Relaxed structures: BaPtIn3

In BaPtIn3, every In atom was replaced by Si, Ga or Cd. Each began in the structure of BaPtIn3, and the atoms and the lattice relaxed within its symmetry.

BaPtIn3 (I4mm), relaxed in LDA (GPAW):
{"group": "I4mm", "cell": {"a": 4.711, "c": 11.392}, "sites": [["Ba", "2a", 0, 0, 0.9998], ["In", "2a", 0, 0, 0.4003], ["In", "4b", 0, 0.5, 0.2416], ["Pt", "2a", 0, 0, 0.6299]]}

BaPtIn3 (I4mm), relaxed in r2SCAN+D3(BJ) (our DFT code):
{"group": "I4mm", "cell": {"a": 4.783, "c": 11.605}, "sites": [["Ba", "2a", 0, 0, 0.0002], ["In", "2a", 0, 0, 0.4009], ["In", "4b", 0, 0.5, 0.2411], ["Pt", "2a", 0, 0, 0.6298]]}

BaPtIn3 (I4mm), relaxed in TM (VASP):
{"group": "I4mm", "cell": {"a": 4.743, "c": 11.643}, "sites": [["Ba", "2a", 0, 0, 0.0006], ["In", "2a", 0, 0, 0.4005], ["In", "4b", 0, 0.5, 0.2419], ["Pt", "2a", 0, 0, 0.6282]]}

BaPtIn3 (I4mm), relaxed in HSE06 (our DFT code):
{"group": "I4mm", "cell": {"a": 4.809, "c": 11.713}, "sites": [["Ba", "2a", 0, 0, 0.0005], ["In", "2a", 0, 0, 0.4018], ["In", "4b", 0, 0.5, 0.2403], ["Pt", "2a", 0, 0, 0.6301]]}

BaPtIn3 (I4mm), relaxed in BLYP (SIESTA):
{"group": "I4mm", "cell": {"a": 5.022, "c": 11.895}, "sites": [["Ba", "2a", 0, 0, 0.9979], ["In", "2a", 0, 0, 0.4037], ["In", "4b", 0, 0.5, 0.2391], ["Pt", "2a", 0, 0, 0.6332]]}

BaPtSi3 (I4mm), relaxed in LDA (GPAW):
{"group": "I4mm", "cell": {"a": 4.376, "c": 9.902}, "sites": [["Ba", "2a", 0, 0, 0.9917], ["Pt", "2a", 0, 0, 0.6393], ["Si", "2a", 0, 0, 0.3867], ["Si", "4b", 0, 0.5, 0.2477]]}

BaPtSi3 (I4mm), relaxed in r2SCAN+D3(BJ) (our DFT code):
{"group": "I4mm", "cell": {"a": 4.402, "c": 10.0}, "sites": [["Ba", "2a", 0, 0, 0.9923], ["Pt", "2a", 0, 0, 0.6399], ["Si", "2a", 0, 0, 0.3852], ["Si", "4b", 0, 0.5, 0.2478]]}

BaPtSi3 (I4mm), relaxed in TM (VASP):
{"group": "I4mm", "cell": {"a": 4.384, "c": 9.936}, "sites": [["Ba", "2a", 0, 0, 0.9926], ["Pt", "2a", 0, 0, 0.639], ["Si", "2a", 0, 0, 0.3845], ["Si", "4b", 0, 0.5, 0.2485]]}

BaPtGa3 (I4mm), relaxed in LDA (GPAW):
{"group": "I4mm", "cell": {"a": 4.454, "c": 10.487}, "sites": [["Ba", "2a", 0, 0, 0.9963], ["Ga", "2a", 0, 0, 0.3929], ["Ga", "4b", 0, 0.5, 0.246], ["Pt", "2a", 0, 0, 0.632]]}

BaPtGa3 (I4mm), relaxed in r2SCAN+D3(BJ) (our DFT code):
{"group": "I4mm", "cell": {"a": 4.487, "c": 10.645}, "sites": [["Ba", "2a", 0, 0, 0.997], ["Ga", "2a", 0, 0, 0.391], ["Ga", "4b", 0, 0.5, 0.2469], ["Pt", "2a", 0, 0, 0.6312]]}

BaPtGa3 (I4mm), relaxed in TM (VASP):
{"group": "I4mm", "cell": {"a": 4.46, "c": 10.677}, "sites": [["Ba", "2a", 0, 0, 0.9968], ["Ga", "2a", 0, 0, 0.392], ["Ga", "4b", 0, 0.5, 0.2469], ["Pt", "2a", 0, 0, 0.6304]]}

BaPtCd3 (I4mm), relaxed in PBEsol (our DFT code):
{"group": "I4mm", "cell": {"a": 4.454, "c": 12.601}, "sites": [["Ba", "2a", 0, 0, 0.018], ["Cd", "2a", 0, 0, 0.395], ["Cd", "4b", 0, 0.5, 0.2452], ["Pt", "2a", 0, 0, 0.6096]]}

BaPtCd3 (I4mm), relaxed in LDA (GPAW):
{"group": "I4mm", "cell": {"a": 4.421, "c": 12.266}, "sites": [["Ba", "2a", 0, 0, 0.0152], ["Cd", "2a", 0, 0, 0.3937], ["Cd", "4b", 0, 0.5, 0.2464], ["Pt", "2a", 0, 0, 0.6115]]}

BaPtCd3 (I4mm), relaxed in r2SCAN+D3(BJ) (our DFT code):
{"group": "I4mm", "cell": {"a": 4.493, "c": 12.575}, "sites": [["Ba", "2a", 0, 0, 0.0164], ["Cd", "2a", 0, 0, 0.3945], ["Cd", "4b", 0, 0.5, 0.2459], ["Pt", "2a", 0, 0, 0.6104]]}

BaPtCd3 (I4mm), relaxed in TM (VASP):
{"group": "I4mm", "cell": {"a": 4.452, "c": 12.713}, "sites": [["Ba", "2a", 0, 0, 0.0171], ["Cd", "2a", 0, 0, 0.3952], ["Cd", "4b", 0, 0.5, 0.2457], ["Pt", "2a", 0, 0, 0.6095]]}

BaPtCd3 (I4mm), relaxed in HSE06 (our DFT code):
{"group": "I4mm", "cell": {"a": 4.598, "c": 12.567}, "sites": [["Ba", "2a", 0, 0, 0.0175], ["Cd", "2a", 0, 0, 0.3953], ["Cd", "4b", 0, 0.5, 0.2442], ["Pt", "2a", 0, 0, 0.6118]]}

BaPtCd3 (I4mm), relaxed in BLYP (SIESTA):
{"group": "I4mm", "cell": {"a": 4.628, "c": 12.895}, "sites": [["Ba", "2a", 0, 0, 0.0158], ["Cd", "2a", 0, 0, 0.3955], ["Cd", "4b", 0, 0.5, 0.2456], ["Pt", "2a", 0, 0, 0.6107]]}

BaPtCd3 (I4mm), held on the lattice of BaPtIn3, relaxed in r2SCAN (our DFT code):
{"group": "I4mm", "cell": {"a": 4.821, "c": 11.638}, "sites": [["Ba", "2a", 0, 0, 0.0104], ["Cd", "2a", 0, 0, 0.3922], ["Cd", "4b", 0, 0.5, 0.2437], ["Pt", "2a", 0, 0, 0.623]]}

BaPtCd3 (I4mm), held on the lattice of BaPtIn3, relaxed in PBEsol (our DFT code):
{"group": "I4mm", "cell": {"a": 4.764, "c": 11.57}, "sites": [["Ba", "2a", 0, 0, 0.0116], ["Cd", "2a", 0, 0, 0.3917], ["Cd", "4b", 0, 0.5, 0.2439], ["Pt", "2a", 0, 0, 0.622]]}

BaPtCd3 (I4mm), held on the lattice of BaPtIn3, relaxed in LDA (GPAW):
{"group": "I4mm", "cell": {"a": 4.711, "c": 11.392}, "sites": [["Ba", "2a", 0, 0, 0.0104], ["Cd", "2a", 0, 0, 0.3905], ["Cd", "4b", 0, 0.5, 0.2448], ["Pt", "2a", 0, 0, 0.6227]]}

BaPtCd3 (I4mm), held on the lattice of BaPtIn3, relaxed in r2SCAN+D3(BJ) (our DFT code):
{"group": "I4mm", "cell": {"a": 4.783, "c": 11.606}, "sites": [["Ba", "2a", 0, 0, 0.0107], ["Cd", "2a", 0, 0, 0.3915], ["Cd", "4b", 0, 0.5, 0.2444], ["Pt", "2a", 0, 0, 0.622]]}

BaPtCd3 (I4mm), held on the lattice of BaPtIn3, relaxed in TM (VASP):
{"group": "I4mm", "cell": {"a": 4.745, "c": 11.643}, "sites": [["Ba", "2a", 0, 0, 0.0113], ["Cd", "2a", 0, 0, 0.3909], ["Cd", "4b", 0, 0.5, 0.2451], ["Pt", "2a", 0, 0, 0.6206]]}

BaPtCd3 (I4mm), held on the lattice of BaPtIn3, relaxed in HSE06 (our DFT code):
{"group": "I4mm", "cell": {"a": 4.809, "c": 11.715}, "sites": [["Ba", "2a", 0, 0, 0.0111], ["Cd", "2a", 0, 0, 0.3936], ["Cd", "4b", 0, 0.5, 0.243], ["Pt", "2a", 0, 0, 0.6224]]}
